Hexagonal Y2Li2MgSn from first principles

This crystal was derived from YAgSn (P63mc) by making a 1 + 1 superlattice of Sn and Mg (0001) planes, then replacing Ag by Li.

The geometry is from PBE (VASP, 520 eV cutoff) under symmetry constraints. Values from the machine-learned potential PET-OMat-S and revPBE (GPAW) follow a separate relaxation.

Computing times, on virtual CPUs of a shared server
Method | k-points | One run
PBE (VASP) | 8×8×5 | not given
revPBE (GPAW) | 8×8×5 | 3.1 min on 2 CPUs
PET-OMat-S | n/a | under 1 s on 1 CPU
One run is the wall time to compute the 6-atom cell from scratch, at fixed geometry with those k-points, plus any analysis of its bands, orbitals and charges, which differs between methods.

A machine-learned potential finds that this structure, once disturbed, distorts and gains at least 15 meV per atom. The density of states is a broadened average over interpolated bands, and can be 20% or more from the value at the Fermi level itself.

Formation energy (eV/atom): PBE gives −0.273, PET-OMat-S gives −0.275, revPBE gives −0.262
Volume per atom (Å³): PBE gives 24.43, PET-OMat-S gives 24.35, revPBE gives 25.10
Bulk modulus (GPa): PBE gives 42, PET-OMat-S gives 40
Density of states at E_F (states/eV per atom): PBE gives 0.93, revPBE gives 0.95
Shear modulus (GPa): PBE gives 26, PET-OMat-S gives 22
Debye temperature from elasticity (K): PBE gives 296, PET-OMat-S gives 276

It has no band gap in PBE, and the states at the Fermi level are mainly Y d.

At 0 K, PET-OMat-S finds it unstable, with imaginary vibration in a supercell of 48 atoms (down to 50i cm⁻¹).

The crystal is hexagonal (P-6m2). Its primitive cell in POSCAR format:
Y2Li2MgSn
1.0
4.8016 0 0
-2.4008 4.1583 0
0 0 7.3427
Y Li Mg Sn
2 2 1 1
Direct
0 0 0.0182
0 0 0.5012
0.6667 0.3333 0.2597
0.3333 0.6667 0.7597
0.6667 0.3333 0.7597
0.3333 0.6667 0.2597